Relaxed structures: Zr5AgIn4

In Zr5AgIn4, one In atom in 16 (site 1 of 2) was replaced by Ge, Cd or Hg. All runs used one cell of 40 atoms, in which the atoms and the lattice relaxed.

Zr5AgIn4 (P4/mmm), relaxed in PBEsol:
{"group": "P4/mmm", "cell": {"a": 3.107, "c": 21.533}, "sites": [["Ag", "1d", 0.5, 0.5, 0.5], ["In", "2h", 0.5, 0.5, 0.1024], ["In", "2h", 0.5, 0.5, 0.3063], ["Zr", "1a", 0, 0, 0], ["Zr", "2g", 0, 0, 0.205], ["Zr", "2g", 0, 0, 0.4074]]}

Ge substituting for In (site 1 of 2) in Zr5AgIn4 (P4/mmm), 1 in 16, relaxed in r2SCAN:
{"group": "I4mm", "cell": {"a": 6.265, "c": 43.423}, "sites": [["Ag", "2a", 0, 0, 0.4996], ["Ag", "2a", 0, 0, 0.9997], ["Ag", "4b", 0, 0.5, 0.4996], ["Ge", "2a", 0, 0, 0.3013], ["In", "2a", 0, 0, 0.0971], ["In", "2a", 0, 0, 0.1997], ["In", "2a", 0, 0, 0.4023], ["In", "2a", 0, 0, 0.5971], ["In", "2a", 0, 0, 0.7002], ["In", "2a", 0, 0, 0.8012], ["In", "2a", 0, 0, 0.9018], ["In", "4b", 0, 0.5, 0.0971], ["In", "4b", 0, 0.5, 0.1999], ["In", "4b", 0, 0.5, 0.3012], ["In", "4b", 0, 0.5, 0.4021], ["Zr", "8c", 0.2475, 0.2475, 0.3507], ["Zr", "8c", 0.2476, 0.2476, 0.2518], ["Zr", "8c", 0.2498, 0.2498, 0.6481], ["Zr", "8c", 0.2498, 0.2498, 0.9531], ["Zr", "8c", 0.25, 0.25, 0.5464]]}

Ge substituting for In (site 1 of 2) in Zr5AgIn4 (P4/mmm), 1 in 16, relaxed in PBEsol:
{"group": "I4mm", "cell": {"a": 6.203, "c": 42.878}, "sites": [["Ag", "2a", 0, 0, 0.4996], ["Ag", "2a", 0, 0, 0.9997], ["Ag", "4b", 0, 0.5, 0.4996], ["Ge", "2a", 0, 0, 0.3012], ["In", "2a", 0, 0, 0.0972], ["In", "2a", 0, 0, 0.1997], ["In", "2a", 0, 0, 0.4023], ["In", "2a", 0, 0, 0.5971], ["In", "2a", 0, 0, 0.7003], ["In", "2a", 0, 0, 0.8012], ["In", "2a", 0, 0, 0.9017], ["In", "4b", 0, 0.5, 0.0972], ["In", "4b", 0, 0.5, 0.2], ["In", "4b", 0, 0.5, 0.3012], ["In", "4b", 0, 0.5, 0.402], ["Zr", "8c", 0.2475, 0.2475, 0.2518], ["Zr", "8c", 0.2475, 0.2475, 0.3507], ["Zr", "8c", 0.2497, 0.2497, 0.6481], ["Zr", "8c", 0.2497, 0.2497, 0.9531], ["Zr", "8c", 0.25, 0.25, 0.5462]]}

Cd substituting for In (site 1 of 2) in Zr5AgIn4 (P4/mmm), 1 in 16, relaxed in r2SCAN:
{"group": "I4mm", "cell": {"a": 6.28, "c": 43.516}, "sites": [["Ag", "2a", 0, 0, 0.4999], ["Ag", "2a", 0, 0, 0.9999], ["Ag", "4b", 0, 0.5, 0.4999], ["Cd", "2a", 0, 0, 0.3012], ["In", "2a", 0, 0, 0.0969], ["In", "2a", 0, 0, 0.1991], ["In", "2a", 0, 0, 0.4029], ["In", "2a", 0, 0, 0.5969], ["In", "2a", 0, 0, 0.699], ["In", "2a", 0, 0, 0.8013], ["In", "2a", 0, 0, 0.9029], ["In", "4b", 0, 0.5, 0.0969], ["In", "4b", 0, 0.5, 0.1991], ["In", "4b", 0, 0.5, 0.3012], ["In", "4b", 0, 0.5, 0.4029], ["Zr", "8c", 0.2497, 0.2497, 0.2505], ["Zr", "8c", 0.2497, 0.2497, 0.3522], ["Zr", "8c", 0.25, 0.25, 0.6477], ["Zr", "8c", 0.25, 0.25, 0.9534], ["Zr", "8c", 0.25, 0.25, 0.0463]]}

Cd substituting for In (site 1 of 2) in Zr5AgIn4 (P4/mmm), 1 in 16, relaxed in PBEsol:
{"group": "I4mm", "cell": {"a": 6.216, "c": 42.988}, "sites": [["Ag", "2a", 0, 0, 0.4999], ["Ag", "2a", 0, 0, 0.9999], ["Ag", "4b", 0, 0.5, 0.4999], ["Cd", "2a", 0, 0, 0.3011], ["In", "2a", 0, 0, 0.097], ["In", "2a", 0, 0, 0.1991], ["In", "2a", 0, 0, 0.4029], ["In", "2a", 0, 0, 0.597], ["In", "2a", 0, 0, 0.699], ["In", "2a", 0, 0, 0.8012], ["In", "2a", 0, 0, 0.9029], ["In", "4b", 0, 0.5, 0.097], ["In", "4b", 0, 0.5, 0.1991], ["In", "4b", 0, 0.5, 0.3012], ["In", "4b", 0, 0.5, 0.4029], ["Zr", "8c", 0.2497, 0.2497, 0.3522], ["Zr", "8c", 0.2497, 0.2497, 0.2504], ["Zr", "8c", 0.25, 0.25, 0.9535], ["Zr", "8c", 0.25, 0.25, 0.1477], ["Zr", "8c", 0.25, 0.25, 0.0462]]}

Hg substituting for In (site 1 of 2) in Zr5AgIn4 (P4/mmm), 1 in 16, relaxed in r2SCAN:
{"group": "I4mm", "cell": {"a": 6.279, "c": 43.493}, "sites": [["Ag", "2a", 0, 0, 0.4998], ["Ag", "2a", 0, 0, 0.9999], ["Ag", "4b", 0, 0.5, 0.4999], ["Hg", "2a", 0, 0, 0.301], ["In", "2a", 0, 0, 0.097], ["In", "2a", 0, 0, 0.1992], ["In", "2a", 0, 0, 0.4028], ["In", "2a", 0, 0, 0.5969], ["In", "2a", 0, 0, 0.6992], ["In", "2a", 0, 0, 0.8013], ["In", "2a", 0, 0, 0.9027], ["In", "4b", 0, 0.5, 0.0969], ["In", "4b", 0, 0.5, 0.1992], ["In", "4b", 0, 0.5, 0.3012], ["In", "4b", 0, 0.5, 0.4028], ["Zr", "8c", 0.2494, 0.2494, 0.3521], ["Zr", "8c", 0.2495, 0.2495, 0.2506], ["Zr", "8c", 0.2499, 0.2499, 0.6477], ["Zr", "8c", 0.2499, 0.2499, 0.9533], ["Zr", "8c", 0.25, 0.25, 0.0463]]}

Hg substituting for In (site 1 of 2) in Zr5AgIn4 (P4/mmm), 1 in 16, relaxed in PBEsol:
{"group": "I4mm", "cell": {"a": 6.215, "c": 42.968}, "sites": [["Ag", "2a", 0, 0, 0.4999], ["Ag", "2a", 0, 0, 0.9999], ["Ag", "4b", 0, 0.5, 0.4999], ["Hg", "2a", 0, 0, 0.301], ["In", "2a", 0, 0, 0.097], ["In", "2a", 0, 0, 0.1992], ["In", "2a", 0, 0, 0.4028], ["In", "2a", 0, 0, 0.597], ["In", "2a", 0, 0, 0.6992], ["In", "2a", 0, 0, 0.8012], ["In", "2a", 0, 0, 0.9027], ["In", "4b", 0, 0.5, 0.097], ["In", "4b", 0, 0.5, 0.1991], ["In", "4b", 0, 0.5, 0.3012], ["In", "4b", 0, 0.5, 0.4028], ["Zr", "8c", 0.2494, 0.2494, 0.3521], ["Zr", "8c", 0.2495, 0.2495, 0.2505], ["Zr", "8c", 0.2499, 0.2499, 0.6478], ["Zr", "8c", 0.2499, 0.2499, 0.9534], ["Zr", "8c", 0.25, 0.25, 0.5462]]}
